Relaxed structures: MgMo2Si2

In MgMo2Si2, every Mo atom was replaced by Nb or W. Each began in the structure of MgMo2Si2, and the atoms and the lattice relaxed within its symmetry.

MgMo2Si2 (P4/mbm), relaxed in SOGGA (VASP):
{"group": "P4/mbm", "cell": {"a": 6.591, "c": 3.291}, "sites": [["Mg", "2a", 0, 0, 0], ["Mo", "4h", 0.1659, 0.6659, 0.5], ["Si", "4g", 0.1291, 0.3709, 0]]}

MgMo2Si2 (P4/mbm), relaxed in BLYP (VASP):
{"group": "P4/mbm", "cell": {"a": 6.729, "c": 3.387}, "sites": [["Mg", "2a", 0, 0, 0], ["Mo", "4h", 0.166, 0.666, 0.5], ["Si", "4g", 0.1295, 0.3705, 0]]}

MgMo2Si2 (P4/mbm), relaxed in HISS+SOC (our DFT code):
{"group": "P4/mbm", "cell": {"a": 6.547, "c": 3.298}, "sites": [["Mg", "2a", 0, 0, 0], ["Mo", "4h", 0.1674, 0.6674, 0.5], ["Si", "4g", 0.1282, 0.3718, 0]]}

MgMo2Si2 (P4/mbm), relaxed in optB88-vdW (CP2K):
{"group": "P4/mbm", "cell": {"a": 6.685, "c": 3.338}, "sites": [["Mg", "2a", 0, 0, 0], ["Mo", "4h", 0.1655, 0.6655, 0.5], ["Si", "4g", 0.1293, 0.3707, 0]]}

MgNb2Si2 (P4/mbm), relaxed in SOGGA (VASP):
{"group": "P4/mbm", "cell": {"a": 6.755, "c": 3.432}, "sites": [["Mg", "2a", 0, 0, 0], ["Nb", "4h", 0.1655, 0.6655, 0.5], ["Si", "4g", 0.1271, 0.3729, 0]]}

MgNb2Si2 (P4/mbm), relaxed in BLYP (VASP):
{"group": "P4/mbm", "cell": {"a": 6.893, "c": 3.538}, "sites": [["Mg", "2a", 0, 0, 0], ["Nb", "4h", 0.164, 0.664, 0.5], ["Si", "4g", 0.1283, 0.3717, 0]]}

MgNb2Si2 (P4/mbm), relaxed in r2SCAN (our DFT code):
{"group": "P4/mbm", "cell": {"a": 6.794, "c": 3.472}, "sites": [["Mg", "2a", 0, 0, 0], ["Nb", "4h", 0.1649, 0.6649, 0.5], ["Si", "4g", 0.127, 0.373, 0]]}

MgNb2Si2 (P4/mbm), relaxed in HSE06 (our DFT code):
{"group": "P4/mbm", "cell": {"a": 6.778, "c": 3.458}, "sites": [["Mg", "2a", 0, 0, 0], ["Nb", "4h", 0.1637, 0.6637, 0.5], ["Si", "4g", 0.1278, 0.3722, 0]]}

MgNb2Si2 (P4/mbm), relaxed in HISS+SOC (our DFT code):
{"group": "P4/mbm", "cell": {"a": 6.754, "c": 3.454}, "sites": [["Mg", "2a", 0, 0, 0], ["Nb", "4h", 0.1637, 0.6637, 0.5], ["Si", "4g", 0.1278, 0.3722, 0]]}

MgNb2Si2 (P4/mbm), relaxed in optB88-vdW (CP2K):
{"group": "P4/mbm", "cell": {"a": 6.844, "c": 3.504}, "sites": [["Mg", "2a", 0, 0, 0], ["Nb", "4h", 0.1638, 0.6638, 0.5], ["Si", "4g", 0.1281, 0.3719, 0]]}

MgW2Si2 (P4/mbm), relaxed in SOGGA (VASP):
{"group": "P4/mbm", "cell": {"a": 6.613, "c": 3.288}, "sites": [["Mg", "2a", 0, 0, 0], ["Si", "4g", 0.1304, 0.3696, 0], ["W", "4h", 0.1642, 0.6642, 0.5]]}

MgW2Si2 (P4/mbm), relaxed in BLYP (VASP):
{"group": "P4/mbm", "cell": {"a": 6.757, "c": 3.372}, "sites": [["Mg", "2a", 0, 0, 0], ["Si", "4g", 0.1314, 0.3686, 0], ["W", "4h", 0.1634, 0.6634, 0.5]]}

MgW2Si2 (P4/mbm), relaxed in r2SCAN (our DFT code):
{"group": "P4/mbm", "cell": {"a": 6.602, "c": 3.326}, "sites": [["Mg", "2a", 0, 0, 0], ["Si", "4g", 0.1294, 0.3706, 0], ["W", "4h", 0.1657, 0.6657, 0.5]]}

MgW2Si2 (P4/mbm), relaxed in HSE06 (our DFT code):
{"group": "P4/mbm", "cell": {"a": 6.567, "c": 3.336}, "sites": [["Mg", "2a", 0, 0, 0], ["Si", "4g", 0.1292, 0.3708, 0], ["W", "4h", 0.1668, 0.6668, 0.5]]}

MgW2Si2 (P4/mbm), relaxed in HISS+SOC (our DFT code):
{"group": "P4/mbm", "cell": {"a": 6.537, "c": 3.324}, "sites": [["Mg", "2a", 0, 0, 0], ["Si", "4g", 0.1289, 0.3711, 0], ["W", "4h", 0.1672, 0.6672, 0.5]]}

MgNb2Si2 (P4/mbm), held on the lattice of MgMo2Si2, relaxed in PBEsol (our DFT code):
{"group": "P4/mbm", "cell": {"a": 6.601, "c": 3.299}, "sites": [["Mg", "2a", 0, 0, 0], ["Nb", "4h", 0.168, 0.668, 0.5], ["Si", "4g", 0.1269, 0.3731, 0]]}

MgNb2Si2 (P4/mbm), held on the lattice of MgMo2Si2, relaxed in SOGGA (VASP):
{"group": "P4/mbm", "cell": {"a": 6.59, "c": 3.291}, "sites": [["Mg", "2a", 0, 0, 0], ["Nb", "4h", 0.1681, 0.6681, 0.5], ["Si", "4g", 0.1268, 0.3732, 0]]}

MgNb2Si2 (P4/mbm), held on the lattice of MgMo2Si2, relaxed in BLYP (VASP):
{"group": "P4/mbm", "cell": {"a": 6.729, "c": 3.387}, "sites": [["Mg", "2a", 0, 0, 0], ["Nb", "4h", 0.1669, 0.6669, 0.5], ["Si", "4g", 0.1276, 0.3724, 0]]}

MgNb2Si2 (P4/mbm), held on the lattice of MgMo2Si2, relaxed in r2SCAN (our DFT code):
{"group": "P4/mbm", "cell": {"a": 6.606, "c": 3.323}, "sites": [["Mg", "2a", 0, 0, 0], ["Nb", "4h", 0.1677, 0.6677, 0.5], ["Si", "4g", 0.1267, 0.3733, 0]]}

MgNb2Si2 (P4/mbm), held on the lattice of MgMo2Si2, relaxed in HSE06 (our DFT code):
{"group": "P4/mbm", "cell": {"a": 6.574, "c": 3.312}, "sites": [["Mg", "2a", 0, 0, 0], ["Nb", "4h", 0.1668, 0.6668, 0.5], ["Si", "4g", 0.1273, 0.3727, 0]]}

MgNb2Si2 (P4/mbm), held on the lattice of MgMo2Si2, relaxed in HISS+SOC (our DFT code):
{"group": "P4/mbm", "cell": {"a": 6.546, "c": 3.3}, "sites": [["Mg", "2a", 0, 0, 0], ["Nb", "4h", 0.1669, 0.6669, 0.5], ["Si", "4g", 0.1273, 0.3727, 0]]}
